Crystal record: Ti3Ir2In3 (P-62m)

The starting structure is a calculated one, made by putting other elements into a structure from the Materials Project or the Crystallography Open Database and relaxing it with the learned potential PET-OMat.

Method
The geometry is from r2SCAN (our DFT code, 500 eV cutoff) under symmetry constraints. Single-point runs followed with the hybrid HSE06 (our DFT code). Values from PBEsol (our DFT code) and the machine-learned potential PET-MAD-S 1.6 follow a separate relaxation.

Computing times, on virtual CPUs of a shared AMD EPYC server
Method | k-points | One run
r2SCAN (our DFT code) | 6×6×13 | 54 s on 1 CPU
r2SCAN (VASP) | 6×6×13 | not given
PBEsol (our DFT code) | 6×6×13 | 46 s on 1 CPU
r2SCAN+SOC (our DFT code) | 6×6×13 | 1.8 min on 2 CPUs
HSE06 (our DFT code) | 6×6×12 | 84 s on 8 CPUs
PET-MAD-S 1.6 | n/a | under 1 s on 1 CPU
One run is the wall time to compute the 8-atom cell from scratch, at fixed geometry with those k-points, plus any analysis of its bands, orbitals and charges, which differs between methods.

HSE06 tends to make a metal's bands too wide and its moments too large, so a GGA is often nearer to measurement. The density of states is a broadened average over interpolated bands, and can be 20% or more from the value at the Fermi level itself.

Structure
{"space_group": "P-62m (No. 189)", "abc_angstrom": [7.339, 7.339, 3.029], "angles": [90, 90, 120], "sites": [["Ti", "3f", 0, 0.5811, 0], ["In", "3g", 0, 0.2352, 0.5], ["Ir", "2d", 0.3333, 0.6667, 0.5]]}

Properties
Property | r2SCAN | HSE06 | PBEsol | PET-MAD-S 1.6
Formation energy (eV/atom) | −0.621 | n/a | −0.545 | −0.603
Volume per atom (Å³) | 17.66 | n/a | 17.30 | 17.71
Bulk modulus (GPa) | n/a | n/a | 153 | 139
Density of states at E_F (states/eV per atom) | 0.33 | 0.18 | 0.45 | n/a
Shear modulus (GPa) | n/a | n/a | 75 | 63
Debye temperature from elasticity (K) | n/a | n/a | 344 | 318
Highest phonon at Γ (cm⁻¹) | n/a | n/a | 271 | 335

It has no band gap in r2SCAN, and the states at the Fermi level are mainly Ti d. It has none in HSE06 either.

Stability
At 0 K, PBEsol finds no imaginary vibration at the zone centre.